Relaxed structures from a DFT study of Mn on Si's site in Si3N4 (P31c)

They can include metastable forms and reference structures, such as a clean host or a free molecule. Learned potentials proposed many of the starting structures, and made any amorphous part.

A periodic cell (MnN48Si35, atomic moments summing to 3 μB), relaxed in DD-RSH-CAM:
84
Lattice="3.8763 -6.7139 5.6197 -7.7525 0 5.6197 -3.8763 -6.7139 -5.6197" pbc="T T T"
N -3.869 -6.741 -3.976
N -2.667 -8.877 -2.602
N -6.344 -6.694 -2.589
N -2.612 -4.607 -2.608
N -1.696 -11.251 -1.384
N -5.02 -9.334 -1.269
N -8.8 -6.393 -1.258
N -1.028 -6.366 -1.273
N -1.163 -2.625 -1.27
Si -3.538 -8.413 -1.168
N -3.883 -6.706 -1.182
Si -5.515 -6.136 -1.167
Si -2.573 -5.58 -1.169
N -5.598 -4.401 -1.247
Mn -1.175 -10.04 -0.055
Si -6.174 -9.592 0.003
Si -7.98 -7.261 0.009
Si -0.225 -7.153 0.029
Si -5.233 -3.274 0.013
Si -2.312 -2.883 0.012
N -2.578 -8.734 0.198
N -6.332 -6.746 0.218
N -2.691 -4.569 0.212
N -5.563 -9.023 1.538
N -8.788 -7.008 1.538
N -1.035 -6.983 1.547
N -5.04 -4.094 1.538
N -1.686 -2.322 1.543
N -1.185 -10.913 1.632
Si -10.307 -7.856 1.641
Si -2.553 -7.825 1.635
Si -5.507 -7.287 1.646
Si -3.566 -5.008 1.647
Si -1.634 -0.587 1.649
Si 0.294 -11.756 1.668
N -3.881 -6.705 1.658
N -3.894 -11.193 2.524
N -7.751 -4.47 2.501
N -0.011 -4.492 2.499
Si -4.11 -12.875 2.826
Si -2.33 -10.546 2.837
Si -5.231 -10.155 2.809
Si -0.227 -6.169 2.834
Si -7.976 -6.15 2.812
Si 1.559 -3.857 2.787
Si -6.182 -3.822 2.806
Si -9.095 -3.437 2.817
Si -1.343 -3.445 2.82
N -6.515 -11.311 3.02
N -2.678 -8.849 3.018
N 1.385 -6.778 3.019
N -6.332 -6.675 3.029
N -2.625 -4.602 3.029
N -6.563 -2.143 3.017
N -5.022 -9.334 4.341
N -5.552 -4.387 4.327
Si -6.471 -12.308 4.438
Si -3.55 -8.403 4.444
N -1.034 -6.41 4.36
Si 2.228 -6.216 4.422
Si -5.5 -6.115 4.449
N -3.877 -6.707 4.461
Si -2.561 -5.584 4.456
Si -7.433 -1.719 4.454
N -0.01 -8.957 5.331
N -7.657 -8.808 5.294
N -3.87 -2.228 5.321
Si -6.134 -9.585 5.625
Si -0.233 -7.275 5.637
Si -5.211 -3.27 5.609
N -6.664 -11.241 5.802
N -2.623 -8.81 5.833
N 1.422 -6.784 5.831
N -2.683 -4.564 5.833
N -6.487 -2.116 5.827
N -6.321 -6.665 5.854
N -5.539 -9.029 7.144
N -5.044 -4.097 7.129
N -1.038 -7.014 7.165
Si -2.568 -7.83 7.264
Si -5.511 -7.287 7.253
N -3.884 -6.708 7.274
Si -3.575 -5.006 7.255
N -3.88 -6.744 10.076

A periodic cell (MnN48Si35, charge -1, atomic moments summing to 3.8 μB), relaxed in DD-RSH-CAM:
84
Lattice="3.8763 -6.7139 5.6197 -7.7525 0 5.6197 -3.8763 -6.7139 -5.6197" pbc="T T T"
N -3.859 -6.743 -3.98
N -2.685 -8.879 -2.608
N -6.344 -6.696 -2.584
N -2.584 -4.617 -2.601
N -1.654 -11.273 -1.467
N -5.028 -9.328 -1.282
N -8.795 -6.401 -1.261
N -1.027 -6.37 -1.268
N -1.155 -2.634 -1.276
Si -3.56 -8.384 -1.178
N -3.894 -6.676 -1.199
Si -5.521 -6.12 -1.162
Si -2.564 -5.575 -1.166
N -5.636 -4.394 -1.193
Mn -1.325 -10.008 -0.035
Si -6.168 -9.592 0
Si -7.977 -7.265 0.006
Si -0.22 -7.219 0.009
Si -5.236 -3.264 0.03
Si -2.306 -2.88 0.007
N -2.674 -8.679 0.214
N -6.33 -6.755 0.22
N -2.689 -4.563 0.219
N -5.567 -9.023 1.542
N -8.776 -7.025 1.541
N -1.043 -6.996 1.535
N -1.68 -2.314 1.535
Si -10.305 -7.857 1.639
Si -2.576 -7.809 1.644
N -5.026 -4.071 1.554
Si -1.625 -0.57 1.643
Si 0.288 -11.742 1.68
N -1.17 -10.938 1.72
Si -5.508 -7.285 1.652
N -3.895 -6.68 1.682
Si -3.564 -4.996 1.655
N -3.881 -11.185 2.537
N -7.739 -4.475 2.5
N -0.008 -4.5 2.481
Si -4.105 -12.866 2.826
Si -5.223 -10.153 2.82
Si -7.978 -6.155 2.82
Si -0.224 -6.182 2.814
Si 1.57 -3.863 2.772
Si -6.177 -3.824 2.809
Si -9.089 -3.443 2.802
Si -1.331 -3.444 2.809
Si -2.303 -10.545 2.865
N -6.497 -11.322 3.019
N -2.68 -8.841 3.03
N 1.373 -6.815 3.013
N -6.331 -6.673 3.032
N -2.615 -4.598 3.031
N -6.554 -2.143 3.019
N -5.548 -4.392 4.326
N -5.02 -9.338 4.35
N -1.03 -6.41 4.351
Si 2.238 -6.209 4.392
Si -6.469 -12.304 4.454
Si -3.557 -8.409 4.455
N -3.874 -6.707 4.469
Si -5.502 -6.123 4.455
Si -2.555 -5.585 4.456
Si -7.431 -1.72 4.453
N -7.67 -8.834 5.244
N -0.007 -8.954 5.333
N -3.863 -2.23 5.307
Si -6.188 -9.589 5.612
Si -0.222 -7.268 5.629
Si -5.204 -3.269 5.598
N -6.622 -11.268 5.827
N -2.619 -8.797 5.844
N 1.431 -6.775 5.819
N -2.673 -4.565 5.834
N -6.478 -2.117 5.821
N -6.321 -6.681 5.853
N -5.532 -9.04 7.131
N -5.036 -4.091 7.105
Si -5.513 -7.307 7.248
N -1.031 -7.007 7.161
Si -2.564 -7.821 7.27
N -3.885 -6.706 7.276
Si -3.572 -5.003 7.262
N -3.872 -6.753 10.069

A periodic cell (MnN48Si35, charge -2, atomic moments summing to 4.6 μB), relaxed in DD-RSH-CAM:
84
Lattice="3.8763 -6.7139 5.6197 -7.7525 0 5.6197 -3.8763 -6.7139 -5.6197" pbc="T T T"
N -3.852 -6.75 -3.989
N -2.711 -8.882 -2.612
N -6.348 -6.701 -2.585
N -2.549 -4.626 -2.594
N -5.056 -9.324 -1.298
N -8.797 -6.406 -1.268
N -1.019 -6.381 -1.262
N -1.15 -2.633 -1.275
Si -3.58 -8.386 -1.165
N -3.9 -6.662 -1.217
Si -5.523 -6.112 -1.166
Si -2.552 -5.584 -1.162
N -5.666 -4.388 -1.169
Mn -1.334 -10.092 0.015
Si -6.174 -9.59 -0.001
Si -7.977 -7.261 0.004
Si -0.19 -7.254 0.004
Si -5.241 -3.254 0.032
Si -2.308 -2.878 0.002
N -2.788 -8.682 0.236
N -6.331 -6.753 0.219
N -2.692 -4.56 0.218
N -5.593 -9.022 1.55
N -8.772 -7.032 1.544
N -1.053 -7 1.519
N -1.687 -2.309 1.528
Si -10.306 -7.865 1.642
Si -2.59 -7.816 1.619
N -5.022 -4.055 1.555
Si -1.622 -0.561 1.639
Si 0.313 -11.748 1.692
Si -5.512 -7.284 1.655
N -3.907 -6.666 1.694
Si -3.567 -4.994 1.655
N -1.129 -10.969 1.812
N -3.877 -11.185 2.524
N -7.727 -4.478 2.501
N -0.022 -4.503 2.459
Si -4.104 -12.861 2.824
Si -5.217 -10.152 2.822
Si -7.98 -6.158 2.829
Si -0.231 -6.193 2.796
Si 1.557 -3.865 2.769
Si -6.173 -3.819 2.808
Si -9.074 -3.443 2.798
Si -1.336 -3.444 2.801
Si -2.3 -10.536 2.874
N -6.492 -11.324 3.021
N -2.671 -8.83 3.031
N 1.35 -6.863 3.012
N -6.328 -6.665 3.037
N -2.625 -4.591 3.032
N -6.554 -2.138 3.017
N 2.215 -4.598 4.094
N -1.032 -6.402 4.348
N -5.541 -4.382 4.319
N -4.983 -9.361 4.352
Si -3.551 -8.406 4.448
Si 2.226 -6.214 4.368
Si -6.472 -12.301 4.463
N -3.874 -6.702 4.473
Si -5.502 -6.115 4.466
Si -2.558 -5.58 4.454
Si -7.43 -1.714 4.452
N -7.579 -8.81 5.221
N -0.009 -8.95 5.327
N -3.865 -2.223 5.298
Si -6.177 -9.588 5.608
Si -0.223 -7.262 5.624
Si -5.201 -3.262 5.591
N -6.568 -11.288 5.849
N -2.615 -8.782 5.845
N 1.43 -6.772 5.813
N -2.681 -4.562 5.836
N -6.476 -2.115 5.815
N -6.314 -6.617 5.878
N -5.496 -9.042 7.13
N -5.039 -4.068 7.098
Si -5.519 -7.308 7.243
N -1.032 -7.001 7.158
Si -2.57 -7.808 7.27
N -3.89 -6.696 7.285
Si -3.585 -4.991 7.272
N -3.877 -6.755 10.069

A periodic cell (MnN48Si35, charge -3, atomic moments summing to 4.2 μB), relaxed in DD-RSH-CAM:
84
Lattice="3.8763 -6.7139 5.6197 -7.7525 0 5.6197 -3.8763 -6.7139 -5.6197" pbc="T T T"
N -3.877 -6.752 -3.988
N -2.743 -8.872 -2.651
N -6.342 -6.697 -2.578
N -2.554 -4.676 -2.639
N -5.047 -9.339 -1.299
N -8.77 -6.403 -1.274
N -1.025 -6.402 -1.254
N -1.153 -2.655 -1.279
Si -3.566 -8.4 -1.17
N -3.905 -6.676 -1.208
Si -5.522 -6.114 -1.158
Si -2.561 -5.594 -1.191
N -5.699 -4.397 -1.14
Mn -1.36 -10.236 -0.021
Si -6.167 -9.592 -0.001
Si -7.969 -7.258 0.003
Si -0.197 -7.295 0.015
Si -5.256 -3.26 0.043
Si -2.319 -2.885 -0.008
N -2.761 -8.707 0.226
N -6.323 -6.761 0.229
N -2.7 -4.571 0.203
N -8.77 -7.044 1.539
N -1.039 -7.02 1.539
N -1.711 -2.32 1.529
Si 0.245 -11.738 1.583
N -5.59 -9.023 1.551
Si -10.323 -7.844 1.622
Si -2.576 -7.835 1.614
Si -3.566 -5.005 1.646
N -5.024 -4.067 1.558
Si -1.637 -0.573 1.643
Si -5.505 -7.286 1.665
N -3.898 -6.678 1.694
N -1.052 -10.775 1.905
N -0.051 -4.51 2.418
N -3.862 -11.173 2.53
N -7.732 -4.489 2.504
Si 1.52 -3.838 2.679
Si -4.093 -12.854 2.818
Si -5.21 -10.147 2.829
Si -7.994 -6.167 2.834
Si -0.194 -6.205 2.815
Si -6.182 -3.831 2.803
Si -9.101 -3.469 2.789
Si -1.349 -3.452 2.795
Si -2.291 -10.499 2.905
N -6.479 -11.321 3.017
N -2.699 -8.81 3.048
N -6.333 -6.673 3.045
N -2.641 -4.591 3.033
N -6.548 -2.153 3.009
N 1.386 -6.823 3.082
N 2.209 -4.532 3.97
N -5.548 -4.387 4.313
N -4.992 -9.339 4.352
N -1.037 -6.397 4.352
Si -7.438 -1.715 4.433
Si -6.442 -12.296 4.469
Si -3.566 -8.389 4.461
N -3.883 -6.689 4.485
Si -5.517 -6.121 4.485
Si 2.318 -6.071 4.53
Si -2.562 -5.577 4.457
N -7.602 -8.856 5.239
N -0.026 -8.964 5.324
N -3.855 -2.219 5.281
Si -6.172 -9.587 5.624
Si -0.232 -7.273 5.621
Si -5.199 -3.249 5.561
N 1.397 -6.793 5.844
N -2.674 -4.559 5.84
N -6.478 -2.11 5.799
N -6.446 -11.289 5.856
N -2.622 -8.775 5.852
N -6.321 -6.643 5.895
N -5.497 -9.029 7.149
N -5.038 -4.06 7.051
N -1.035 -7.001 7.162
Si -2.575 -7.803 7.279
Si -5.528 -7.293 7.303
N -3.889 -6.688 7.285
Si -3.59 -4.984 7.277
N -3.825 -6.76 10.042

A periodic cell (MnN48Si35, charge +3, atomic moments summing to 3.7 μB), relaxed in DD-RSH-CAM:
84
Lattice="3.8763 -6.7139 5.6197 -7.7525 0 5.6197 -3.8763 -6.7139 -5.6197" pbc="T T T"
N -3.883 -6.724 -3.906
N -2.678 -8.868 -2.604
N -6.33 -6.67 -2.58
N -2.609 -4.612 -2.59
N -1.7 -11.2 -1.407
N -5.03 -9.358 -1.273
N -8.801 -6.375 -1.261
N -1.014 -6.38 -1.284
N -1.164 -2.616 -1.275
Si -3.534 -8.521 -1.156
N -5.582 -4.391 -1.249
N -3.87 -6.732 -1.094
Si -5.572 -6.108 -1.14
Si -2.509 -5.549 -1.146
Mn -1.151 -10.096 -0.037
Si -6.189 -9.591 -0.003
Si -8.001 -7.263 0.006
Si -0.226 -7.151 0.02
Si -5.216 -3.266 0.017
Si -2.307 -2.868 0.01
N -2.547 -8.842 0.209
N -6.352 -6.743 0.226
N -2.673 -4.559 0.22
N -5.562 -9.024 1.526
N -8.795 -6.999 1.538
N -1.023 -7.026 1.538
N -3.868 -6.729 1.526
N -5.035 -4.103 1.531
N -1.696 -2.319 1.547
N -1.166 -10.829 1.636
Si -2.527 -7.869 1.635
Si -10.3 -7.845 1.648
Si -5.529 -7.304 1.633
Si -3.562 -4.995 1.636
Si 0.311 -11.744 1.693
Si -1.65 -0.598 1.665
N -3.89 -11.186 2.52
N -7.752 -4.472 2.498
N -0.023 -4.492 2.481
Si 1.535 -3.836 2.744
Si -4.104 -12.865 2.827
Si -5.226 -10.145 2.796
Si -7.959 -6.151 2.795
Si -0.251 -6.159 2.831
Si -6.178 -3.839 2.801
Si -1.361 -3.457 2.807
Si -9.086 -3.442 2.829
Si -2.353 -10.526 2.864
N -6.518 -11.292 3.022
N -2.693 -8.835 3.036
N -6.309 -6.676 3.028
N 1.382 -6.732 3.027
N -2.628 -4.638 3.025
N -6.553 -2.153 3.024
N -5.019 -9.344 4.342
N -5.565 -4.388 4.331
Si -6.457 -12.297 4.418
N -1.031 -6.409 4.362
Si 2.218 -6.193 4.431
Si -7.435 -1.733 4.446
Si -3.553 -8.412 4.472
N -3.88 -6.708 4.531
Si -5.51 -6.104 4.456
Si -2.546 -5.583 4.471
N -7.657 -8.832 5.23
N -0.001 -8.947 5.33
N -3.876 -2.222 5.31
Si -6.117 -9.605 5.617
Si -0.217 -7.267 5.63
Si -5.224 -3.251 5.589
N -6.737 -11.239 5.789
N -2.619 -8.813 5.848
N 1.441 -6.76 5.84
N -2.686 -4.563 5.838
N -6.496 -2.083 5.827
N -6.322 -6.701 5.851
N -5.059 -4.085 7.11
N -5.576 -9.044 7.151
N -1.016 -7.01 7.167
Si -2.492 -7.873 7.28
Si -5.578 -7.323 7.27
N -3.883 -6.709 7.304
Si -3.575 -4.922 7.259
N -3.882 -6.734 9.965
